Orthorhombic BaCdAg2Zn from first principles

This crystal was modelled from BaMgAu2Zn (I-4m2) by replacing Mg by Cd, then replacing Au by Ag.

How was it computed?
The DFT code relaxed the cell in r2SCAN, with the DFT code's soft PAW datasets, plane waves to 500 eV, Gaussian smearing of 0.1 eV. A copy was also relaxed with the hybrid HSE06, PBEsol and the machine-learned potential SevenNet-l3i5.

Computing times, on virtual CPUs of a shared AMD EPYC server
Method | k-points | One run
r2SCAN | 9×9×9 | 2.9 min on 1 CPU
PBEsol | 9×9×9 | 63 s on 1 CPU
r2SCAN+SOC | 9×9×9 | 3.3 min on 2 CPUs
HISS | 7×7×7 | 2.3 min on 6 CPUs
HSE06 | 7×7×7 | 86 s on 6 CPUs
SevenNet-l3i5 | n/a | under 1 s on 1 CPU
One run is the wall time to compute the 5-atom cell from scratch, at fixed geometry with those k-points, plus any analysis of its bands, orbitals and charges, which differs between methods.

To within 0.02 Å, the relaxed crystal has the higher symmetry I-4m2. In a test of crystals so near a higher symmetry, about one in twenty had stopped over 1 meV per atom short of its minimum. HSE06 tends to make a metal's bands too wide and its moments too large, so a GGA is often nearer to measurement. The density of states is a broadened average over interpolated bands, and can be 20% or more from the value at the Fermi level itself.

Where are the atoms?
The crystal is orthorhombic, F222 (No. 22), with a = 6.570 Å, b = 6.573 Å, c = 11.625 Å. Its sites are Cd 4d (1/4, 1/4, 3/4); Zn 4c (1/4, 1/4, 1/4); Ba 4a (0, 0, 0); Ag 8g (0, 0, 0.3795).

What does the calculation predict?
Formation energy (eV/atom): r2SCAN gives −0.194, HSE06 gives −0.189, PBEsol gives −0.172, SevenNet-l3i5 gives −0.206
Volume per atom (Å³): r2SCAN gives 25.10, HSE06 gives 26.00, PBEsol gives 24.08, SevenNet-l3i5 gives 26.13
Bulk modulus (GPa): PBEsol gives 51, SevenNet-l3i5 gives 41
Density of states at E_F (states/eV per atom): r2SCAN gives 0.48, HSE06 gives 0.43, PBEsol gives 0.47
Shear modulus (GPa): PBEsol gives 11, SevenNet-l3i5 gives 7
Debye temperature from elasticity (K): PBEsol gives 142, SevenNet-l3i5 gives 114
Highest phonon at Γ (cm⁻¹): r2SCAN gives 139, HSE06 gives 128, PBEsol gives 145, SevenNet-l3i5 gives 126

It has no band gap in r2SCAN. It has none in HISS or HSE06 either.

What is known of its stability?
At 0 K, r2SCAN finds no imaginary vibration at the zone centre, though SevenNet-l3i5 finds a vibration that is very soft or unstable.